Relaxed structures: Mg4ZnS3Se2

Biaxial strain was applied to Mg4ZnS3Se2 in the (0001) plane. Positive strain is tensile. Indices refer to the conventional cell of the ordered crystal (R3m). The atoms and the rest of the lattice relaxed, so that the only stress is the imposed one.

Mg4ZnS3Se2 (R3m), relaxed in LDA+U (VASP):
{"group": "R3m", "cell": {"a": 3.981, "c": 48.926}, "sites": [["Mg", "3a", 0, 0, 0.0031], ["Mg", "3a", 0, 0, 0.1988], ["Mg", "3a", 0, 0, 0.4022], ["Mg", "3a", 0, 0, 0.5979], ["S", "3a", 0, 0, 0.3527], ["S", "3a", 0, 0, 0.5483], ["S", "3a", 0, 0, 0.7514], ["Se", "3a", 0, 0, 0.1467], ["Se", "3a", 0, 0, 0.9512], ["Zn", "3a", 0, 0, 0.7976]]}

Mg4ZnS3Se2 (R3m), relaxed in optPBE-vdW (VASP):
{"group": "R3m", "cell": {"a": 4.078, "c": 49.958}, "sites": [["Mg", "3a", 0, 0, 0.0029], ["Mg", "3a", 0, 0, 0.2], ["Mg", "3a", 0, 0, 0.4014], ["Mg", "3a", 0, 0, 0.5983], ["S", "3a", 0, 0, 0.352], ["S", "3a", 0, 0, 0.5489], ["S", "3a", 0, 0, 0.75], ["Se", "3a", 0, 0, 0.148], ["Se", "3a", 0, 0, 0.951], ["Zn", "3a", 0, 0, 0.7975]]}

Mg4ZnS3Se2 (R3m), relaxed in vdW-DF-cx (SIESTA):
{"group": "R3m", "cell": {"a": 4.084, "c": 49.985}, "sites": [["Mg", "3a", 0, 0, 0.003], ["Mg", "3a", 0, 0, 0.1995], ["Mg", "3a", 0, 0, 0.4019], ["Mg", "3a", 0, 0, 0.5983], ["S", "3a", 0, 0, 0.3523], ["S", "3a", 0, 0, 0.5487], ["S", "3a", 0, 0, 0.7504], ["Se", "3a", 0, 0, 0.1475], ["Se", "3a", 0, 0, 0.9511], ["Zn", "3a", 0, 0, 0.7975]]}

Mg4ZnS3Se2 (R3m), -1% biaxial strain in the (0001) plane, relaxed in r2SCAN (our DFT code):
{"group": "R3m", "cell": {"a": 4.003, "c": 49.936}, "sites": [["Mg", "3a", 0, 0, 0.0027], ["Mg", "3a", 0, 0, 0.1993], ["Mg", "3a", 0, 0, 0.4015], ["Mg", "3a", 0, 0, 0.598], ["S", "3a", 0, 0, 0.3524], ["S", "3a", 0, 0, 0.549], ["S", "3a", 0, 0, 0.7507], ["Se", "3a", 0, 0, 0.1477], ["Se", "3a", 0, 0, 0.9512], ["Zn", "3a", 0, 0, 0.7974]]}

Mg4ZnS3Se2 (R3m), -1% biaxial strain in the (0001) plane, relaxed in PBEsol (our DFT code):
{"group": "R3m", "cell": {"a": 3.992, "c": 49.856}, "sites": [["Mg", "3a", 0, 0, 0.0028], ["Mg", "3a", 0, 0, 0.1991], ["Mg", "3a", 0, 0, 0.4016], ["Mg", "3a", 0, 0, 0.5979], ["S", "3a", 0, 0, 0.3526], ["S", "3a", 0, 0, 0.5488], ["S", "3a", 0, 0, 0.751], ["Se", "3a", 0, 0, 0.1475], ["Se", "3a", 0, 0, 0.9513], ["Zn", "3a", 0, 0, 0.7974]]}

Mg4ZnS3Se2 (R3m), -1% biaxial strain in the (0001) plane, relaxed in LDA+U (VASP):
{"group": "R3m", "cell": {"a": 3.942, "c": 49.317}, "sites": [["Mg", "3a", 0, 0, 0.0029], ["Mg", "3a", 0, 0, 0.1985], ["Mg", "3a", 0, 0, 0.402], ["Mg", "3a", 0, 0, 0.5977], ["S", "3a", 0, 0, 0.3529], ["S", "3a", 0, 0, 0.5485], ["S", "3a", 0, 0, 0.7517], ["Se", "3a", 0, 0, 0.1469], ["Se", "3a", 0, 0, 0.9514], ["Zn", "3a", 0, 0, 0.7975]]}

Mg4ZnS3Se2 (R3m), -1% biaxial strain in the (0001) plane, relaxed in optPBE-vdW (VASP):
{"group": "R3m", "cell": {"a": 4.038, "c": 50.316}, "sites": [["Mg", "3a", 0, 0, 0.0027], ["Mg", "3a", 0, 0, 0.1997], ["Mg", "3a", 0, 0, 0.4012], ["Mg", "3a", 0, 0, 0.5981], ["S", "3a", 0, 0, 0.3522], ["S", "3a", 0, 0, 0.5491], ["S", "3a", 0, 0, 0.7502], ["Se", "3a", 0, 0, 0.1481], ["Se", "3a", 0, 0, 0.9512], ["Zn", "3a", 0, 0, 0.7973]]}

Mg4ZnS3Se2 (R3m), -1% biaxial strain in the (0001) plane, relaxed in vdW-DF-cx (SIESTA):
{"group": "R3m", "cell": {"a": 4.044, "c": 50.368}, "sites": [["Mg", "3a", 0, 0, 0.4019], ["Mg", "3a", 0, 0, 0.5984], ["Mg", "3a", 0, 0, 0.8008], ["Mg", "3a", 0, 0, 0.9973], ["S", "3a", 0, 0, 0.2493], ["S", "3a", 0, 0, 0.4511], ["S", "3a", 0, 0, 0.6475], ["Se", "3a", 0, 0, 0.0487], ["Se", "3a", 0, 0, 0.8523], ["Zn", "3a", 0, 0, 0.2027]]}

Mg4ZnS3Se2 (R3m), -0.5% biaxial strain in the (0001) plane, relaxed in r2SCAN (our DFT code):
{"group": "R3m", "cell": {"a": 4.024, "c": 49.755}, "sites": [["Mg", "3a", 0, 0, 0.4018], ["Mg", "3a", 0, 0, 0.5984], ["Mg", "3a", 0, 0, 0.8006], ["Mg", "3a", 0, 0, 0.9972], ["S", "3a", 0, 0, 0.2494], ["S", "3a", 0, 0, 0.4511], ["S", "3a", 0, 0, 0.6477], ["Se", "3a", 0, 0, 0.0489], ["Se", "3a", 0, 0, 0.8524], ["Zn", "3a", 0, 0, 0.2025]]}

Mg4ZnS3Se2 (R3m), -0.5% biaxial strain in the (0001) plane, relaxed in PBEsol (our DFT code):
{"group": "R3m", "cell": {"a": 4.012, "c": 49.661}, "sites": [["Mg", "3a", 0, 0, 0.402], ["Mg", "3a", 0, 0, 0.5982], ["Mg", "3a", 0, 0, 0.8008], ["Mg", "3a", 0, 0, 0.9971], ["S", "3a", 0, 0, 0.2492], ["S", "3a", 0, 0, 0.4513], ["S", "3a", 0, 0, 0.6476], ["Se", "3a", 0, 0, 0.0488], ["Se", "3a", 0, 0, 0.8526], ["Zn", "3a", 0, 0, 0.2025]]}

Mg4ZnS3Se2 (R3m), -0.5% biaxial strain in the (0001) plane, relaxed in LDA+U (VASP):
{"group": "R3m", "cell": {"a": 3.962, "c": 49.12}, "sites": [["Mg", "3a", 0, 0, 0.003], ["Mg", "3a", 0, 0, 0.1987], ["Mg", "3a", 0, 0, 0.4021], ["Mg", "3a", 0, 0, 0.5978], ["S", "3a", 0, 0, 0.3528], ["S", "3a", 0, 0, 0.5484], ["S", "3a", 0, 0, 0.7516], ["Se", "3a", 0, 0, 0.1468], ["Se", "3a", 0, 0, 0.9513], ["Zn", "3a", 0, 0, 0.7975]]}

Mg4ZnS3Se2 (R3m), -0.5% biaxial strain in the (0001) plane, relaxed in optPBE-vdW (VASP):
{"group": "R3m", "cell": {"a": 4.058, "c": 50.136}, "sites": [["Mg", "3a", 0, 0, 0.0028], ["Mg", "3a", 0, 0, 0.1998], ["Mg", "3a", 0, 0, 0.4013], ["Mg", "3a", 0, 0, 0.5982], ["S", "3a", 0, 0, 0.3521], ["S", "3a", 0, 0, 0.549], ["S", "3a", 0, 0, 0.7501], ["Se", "3a", 0, 0, 0.1481], ["Se", "3a", 0, 0, 0.9511], ["Zn", "3a", 0, 0, 0.7974]]}

Mg4ZnS3Se2 (R3m), -0.5% biaxial strain in the (0001) plane, relaxed in vdW-DF-cx (SIESTA):
{"group": "R3m", "cell": {"a": 4.064, "c": 50.18}, "sites": [["Mg", "3a", 0, 0, 0.0029], ["Mg", "3a", 0, 0, 0.1993], ["Mg", "3a", 0, 0, 0.4017], ["Mg", "3a", 0, 0, 0.5982], ["S", "3a", 0, 0, 0.3524], ["S", "3a", 0, 0, 0.5488], ["S", "3a", 0, 0, 0.7506], ["Se", "3a", 0, 0, 0.1476], ["Se", "3a", 0, 0, 0.9512], ["Zn", "3a", 0, 0, 0.7974]]}

Mg4ZnS3Se2 (R3m), +0.5% biaxial strain in the (0001) plane, relaxed in r2SCAN (our DFT code):
{"group": "R3m", "cell": {"a": 4.064, "c": 49.396}, "sites": [["Mg", "3a", 0, 0, 0.003], ["Mg", "3a", 0, 0, 0.1997], ["Mg", "3a", 0, 0, 0.4018], ["Mg", "3a", 0, 0, 0.5984], ["S", "3a", 0, 0, 0.3521], ["S", "3a", 0, 0, 0.5487], ["S", "3a", 0, 0, 0.7504], ["Se", "3a", 0, 0, 0.1474], ["Se", "3a", 0, 0, 0.9509], ["Zn", "3a", 0, 0, 0.7977]]}

Mg4ZnS3Se2 (R3m), +0.5% biaxial strain in the (0001) plane, relaxed in PBEsol (our DFT code):
{"group": "R3m", "cell": {"a": 4.053, "c": 49.27}, "sites": [["Mg", "3a", 0, 0, 0.0031], ["Mg", "3a", 0, 0, 0.1995], ["Mg", "3a", 0, 0, 0.402], ["Mg", "3a", 0, 0, 0.5982], ["S", "3a", 0, 0, 0.3522], ["S", "3a", 0, 0, 0.5485], ["S", "3a", 0, 0, 0.7505], ["Se", "3a", 0, 0, 0.1472], ["Se", "3a", 0, 0, 0.951], ["Zn", "3a", 0, 0, 0.7977]]}

Mg4ZnS3Se2 (R3m), +0.5% biaxial strain in the (0001) plane, relaxed in LDA+U (VASP):
{"group": "R3m", "cell": {"a": 4.001, "c": 48.728}, "sites": [["Mg", "3a", 0, 0, 0.0032], ["Mg", "3a", 0, 0, 0.199], ["Mg", "3a", 0, 0, 0.4024], ["Mg", "3a", 0, 0, 0.598], ["S", "3a", 0, 0, 0.3526], ["S", "3a", 0, 0, 0.5482], ["S", "3a", 0, 0, 0.7513], ["Se", "3a", 0, 0, 0.1466], ["Se", "3a", 0, 0, 0.9511], ["Zn", "3a", 0, 0, 0.7977]]}

Mg4ZnS3Se2 (R3m), +0.5% biaxial strain in the (0001) plane, relaxed in optPBE-vdW (VASP):
{"group": "R3m", "cell": {"a": 4.099, "c": 49.78}, "sites": [["Mg", "3a", 0, 0, 0.003], ["Mg", "3a", 0, 0, 0.2001], ["Mg", "3a", 0, 0, 0.4015], ["Mg", "3a", 0, 0, 0.5984], ["S", "3a", 0, 0, 0.3519], ["S", "3a", 0, 0, 0.5488], ["S", "3a", 0, 0, 0.7499], ["Se", "3a", 0, 0, 0.1479], ["Se", "3a", 0, 0, 0.9509], ["Zn", "3a", 0, 0, 0.7976]]}

Mg4ZnS3Se2 (R3m), +0.5% biaxial strain in the (0001) plane, relaxed in vdW-DF-cx (SIESTA):
{"group": "R3m", "cell": {"a": 4.105, "c": 49.788}, "sites": [["Mg", "3a", 0, 0, 0.0031], ["Mg", "3a", 0, 0, 0.1996], ["Mg", "3a", 0, 0, 0.402], ["Mg", "3a", 0, 0, 0.5984], ["S", "3a", 0, 0, 0.3522], ["S", "3a", 0, 0, 0.5485], ["S", "3a", 0, 0, 0.7503], ["Se", "3a", 0, 0, 0.1474], ["Se", "3a", 0, 0, 0.9509], ["Zn", "3a", 0, 0, 0.7976]]}

Mg4ZnS3Se2 (R3m), +1% biaxial strain in the (0001) plane, relaxed in r2SCAN (our DFT code):
{"group": "R3m", "cell": {"a": 4.084, "c": 49.218}, "sites": [["Mg", "3a", 0, 0, 0.4015], ["Mg", "3a", 0, 0, 0.5981], ["Mg", "3a", 0, 0, 0.8002], ["Mg", "3a", 0, 0, 0.9969], ["S", "3a", 0, 0, 0.2497], ["S", "3a", 0, 0, 0.4514], ["S", "3a", 0, 0, 0.648], ["Se", "3a", 0, 0, 0.0492], ["Se", "3a", 0, 0, 0.8526], ["Zn", "3a", 0, 0, 0.2022]]}

Mg4ZnS3Se2 (R3m), +1% biaxial strain in the (0001) plane, relaxed in PBEsol (our DFT code):
{"group": "R3m", "cell": {"a": 4.073, "c": 49.076}, "sites": [["Mg", "3a", 0, 0, 0.0033], ["Mg", "3a", 0, 0, 0.1997], ["Mg", "3a", 0, 0, 0.4021], ["Mg", "3a", 0, 0, 0.5983], ["S", "3a", 0, 0, 0.3521], ["S", "3a", 0, 0, 0.5484], ["S", "3a", 0, 0, 0.7504], ["Se", "3a", 0, 0, 0.1471], ["Se", "3a", 0, 0, 0.9509], ["Zn", "3a", 0, 0, 0.7978]]}

Mg4ZnS3Se2 (R3m), +1% biaxial strain in the (0001) plane, relaxed in LDA+U (VASP):
{"group": "R3m", "cell": {"a": 4.021, "c": 48.535}, "sites": [["Mg", "3a", 0, 0, 0.4019], ["Mg", "3a", 0, 0, 0.5975], ["Mg", "3a", 0, 0, 0.8009], ["Mg", "3a", 0, 0, 0.9966], ["S", "3a", 0, 0, 0.2488], ["S", "3a", 0, 0, 0.4519], ["S", "3a", 0, 0, 0.6476], ["Se", "3a", 0, 0, 0.0491], ["Se", "3a", 0, 0, 0.8535], ["Zn", "3a", 0, 0, 0.2022]]}

Mg4ZnS3Se2 (R3m), +1% biaxial strain in the (0001) plane, relaxed in optPBE-vdW (VASP):
{"group": "R3m", "cell": {"a": 4.119, "c": 49.605}, "sites": [["Mg", "3a", 0, 0, 0.0031], ["Mg", "3a", 0, 0, 0.2002], ["Mg", "3a", 0, 0, 0.4016], ["Mg", "3a", 0, 0, 0.5985], ["S", "3a", 0, 0, 0.3518], ["S", "3a", 0, 0, 0.5488], ["S", "3a", 0, 0, 0.7498], ["Se", "3a", 0, 0, 0.1478], ["Se", "3a", 0, 0, 0.9508], ["Zn", "3a", 0, 0, 0.7977]]}

Mg4ZnS3Se2 (R3m), +1% biaxial strain in the (0001) plane, relaxed in vdW-DF-cx (SIESTA):
{"group": "R3m", "cell": {"a": 4.125, "c": 49.594}, "sites": [["Mg", "3a", 0, 0, 0.0032], ["Mg", "3a", 0, 0, 0.1997], ["Mg", "3a", 0, 0, 0.4021], ["Mg", "3a", 0, 0, 0.5985], ["S", "3a", 0, 0, 0.3521], ["S", "3a", 0, 0, 0.5484], ["S", "3a", 0, 0, 0.7502], ["Se", "3a", 0, 0, 0.1473], ["Se", "3a", 0, 0, 0.9508], ["Zn", "3a", 0, 0, 0.7977]]}

Mg4ZnS3Se2 (R3m), +1% biaxial strain in the (0001) plane, other dimensions held, relaxed in r2SCAN (our DFT code):
{"group": "R3m", "cell": {"a": 4.084, "c": 49.576}, "sites": [["Mg", "3a", 0, 0, 0.4016], ["Mg", "3a", 0, 0, 0.5982], ["Mg", "3a", 0, 0, 0.8003], ["Mg", "3a", 0, 0, 0.997], ["S", "3a", 0, 0, 0.2496], ["S", "3a", 0, 0, 0.4513], ["S", "3a", 0, 0, 0.6479], ["Se", "3a", 0, 0, 0.0492], ["Se", "3a", 0, 0, 0.8526], ["Zn", "3a", 0, 0, 0.2023]]}

Mg4ZnS3Se2 (R3m), +1% biaxial strain in the (0001) plane, other dimensions held, relaxed in PBEsol (our DFT code):
{"group": "R3m", "cell": {"a": 4.073, "c": 49.465}, "sites": [["Mg", "3a", 0, 0, 0.0032], ["Mg", "3a", 0, 0, 0.1995], ["Mg", "3a", 0, 0, 0.402], ["Mg", "3a", 0, 0, 0.5983], ["S", "3a", 0, 0, 0.3522], ["S", "3a", 0, 0, 0.5485], ["S", "3a", 0, 0, 0.7506], ["Se", "3a", 0, 0, 0.1472], ["Se", "3a", 0, 0, 0.951], ["Zn", "3a", 0, 0, 0.7977]]}

Mg4ZnS3Se2 (R3m), +1% biaxial strain in the (0001) plane, other dimensions held, relaxed in LDA+U (VASP):
{"group": "R3m", "cell": {"a": 4.021, "c": 48.926}, "sites": [["Mg", "3a", 0, 0, 0.402], ["Mg", "3a", 0, 0, 0.5976], ["Mg", "3a", 0, 0, 0.801], ["Mg", "3a", 0, 0, 0.9968], ["S", "3a", 0, 0, 0.2487], ["S", "3a", 0, 0, 0.4518], ["S", "3a", 0, 0, 0.6474], ["Se", "3a", 0, 0, 0.049], ["Se", "3a", 0, 0, 0.8535], ["Zn", "3a", 0, 0, 0.2023]]}

Mg4ZnS3Se2 (R3m), +1% biaxial strain in the (0001) plane, other dimensions held, relaxed in optPBE-vdW (VASP):
{"group": "R3m", "cell": {"a": 4.119, "c": 49.958}, "sites": [["Mg", "3a", 0, 0, 0.003], ["Mg", "3a", 0, 0, 0.2001], ["Mg", "3a", 0, 0, 0.4015], ["Mg", "3a", 0, 0, 0.5985], ["S", "3a", 0, 0, 0.3519], ["S", "3a", 0, 0, 0.5489], ["S", "3a", 0, 0, 0.7499], ["Se", "3a", 0, 0, 0.1478], ["Se", "3a", 0, 0, 0.9509], ["Zn", "3a", 0, 0, 0.7976]]}

Mg4ZnS3Se2 (R3m), +1% biaxial strain in the (0001) plane, other dimensions held, relaxed in vdW-DF-cx (SIESTA):
{"group": "R3m", "cell": {"a": 4.125, "c": 49.985}, "sites": [["Mg", "3a", 0, 0, 0.0031], ["Mg", "3a", 0, 0, 0.1996], ["Mg", "3a", 0, 0, 0.402], ["Mg", "3a", 0, 0, 0.5984], ["S", "3a", 0, 0, 0.3522], ["S", "3a", 0, 0, 0.5485], ["S", "3a", 0, 0, 0.7503], ["Se", "3a", 0, 0, 0.1473], ["Se", "3a", 0, 0, 0.9509], ["Zn", "3a", 0, 0, 0.7976]]}
